Relaxed structures: K2SiAs2

In K2SiAs2, a fraction x of the Si atoms was replaced by Ge. Every composition used one cell of 10 atoms with 2 of these sites, and the atoms and the lattice relaxed.

K2SiAs2 (Ibam), relaxed in HSE06 (our DFT code):
{"group": "Ibam", "cell": {"a": 7.035, "b": 13.329, "c": 6.376}, "sites": [["As", "8j", 0.1657, 0.0996, 0.5], ["K", "8j", 0.1645, 0.3565, 0.5], ["Si", "4a", 0, 0, 0.25]]}

K2SiAs2 (Ibam), relaxed in r2SCAN50 (our DFT code):
{"group": "Ibam", "cell": {"a": 6.979, "b": 13.229, "c": 6.3}, "sites": [["As", "8j", 0.1672, 0.0985, 0.5], ["K", "8j", 0.1645, 0.3558, 0.5], ["Si", "4a", 0, 0, 0.25]]}

K2SiAs2 (Ibam), relaxed in rev-vdW-DF2 (CP2K):
{"group": "Ibam", "cell": {"a": 6.971, "b": 13.278, "c": 6.431}, "sites": [["As", "8j", 0.1671, 0.1035, 0.5], ["K", "8j", 0.1621, 0.3576, 0.5], ["Si", "4a", 0, 0, 0.25]]}

K4SiGeAs4 (I222), relaxed in PBEsol (our DFT code):
{"group": "I222", "cell": {"a": 6.447, "b": 6.936, "c": 13.253}, "sites": [["As", "8k", 0.242, 0.1686, 0.1039], ["Ge", "2b", 0, 0.5, 0.5], ["K", "8k", 0.2482, 0.1649, 0.3577], ["Si", "2a", 0, 0, 0]]}

K4SiGeAs4 (I222), relaxed in r2SCAN (our DFT code):
{"group": "I222", "cell": {"a": 6.468, "b": 7.005, "c": 13.355}, "sites": [["As", "8k", 0.2422, 0.1691, 0.1016], ["Ge", "2b", 0, 0.5, 0.5], ["K", "8k", 0.2477, 0.1655, 0.3569], ["Si", "2a", 0, 0, 0]]}

K4SiGeAs4 (I222), relaxed in PBEsol+D3(BJ) (VASP):
{"group": "I222", "cell": {"a": 6.352, "b": 6.778, "c": 12.981}, "sites": [["As", "8k", 0.2415, 0.1735, 0.1064], ["Ge", "2b", 0, 0.5, 0.5], ["K", "8k", 0.2473, 0.1617, 0.3576], ["Si", "2a", 0, 0, 0]]}

K4SiGeAs4 (I222), relaxed in r2SCAN50 (our DFT code):
{"group": "I222", "cell": {"a": 6.406, "b": 6.986, "c": 13.259}, "sites": [["As", "8k", 0.2432, 0.169, 0.0998], ["Ge", "2b", 0, 0.5, 0.5], ["K", "8k", 0.2481, 0.165, 0.3563], ["Si", "2a", 0, 0, 0]]}

K4SiGeAs4 (I222), relaxed in rev-vdW-DF2 (CP2K):
{"group": "I222", "cell": {"a": 6.556, "b": 6.983, "c": 13.338}, "sites": [["As", "8k", 0.2408, 0.169, 0.1055], ["Ge", "2b", 0, 0.5, 0.5], ["K", "8k", 0.2484, 0.1625, 0.3583], ["Si", "2a", 0, 0, 0]]}

K2GeAs2 (Ibam), relaxed in PBEsol+D3(BJ) (VASP):
{"group": "Ibam", "cell": {"a": 6.8, "b": 13.019, "c": 6.453}, "sites": [["As", "8j", 0.1766, 0.1078, 0.5], ["Ge", "4a", 0, 0, 0.25], ["K", "8j", 0.1632, 0.3583, 0.5]]}

K2GeAs2 (Ibam), relaxed in rev-vdW-DF2 (CP2K):
{"group": "Ibam", "cell": {"a": 7.008, "b": 13.396, "c": 6.668}, "sites": [["As", "8j", 0.1725, 0.1071, 0.5], ["Ge", "4a", 0, 0, 0.25], ["K", "8j", 0.164, 0.3589, 0.5]]}
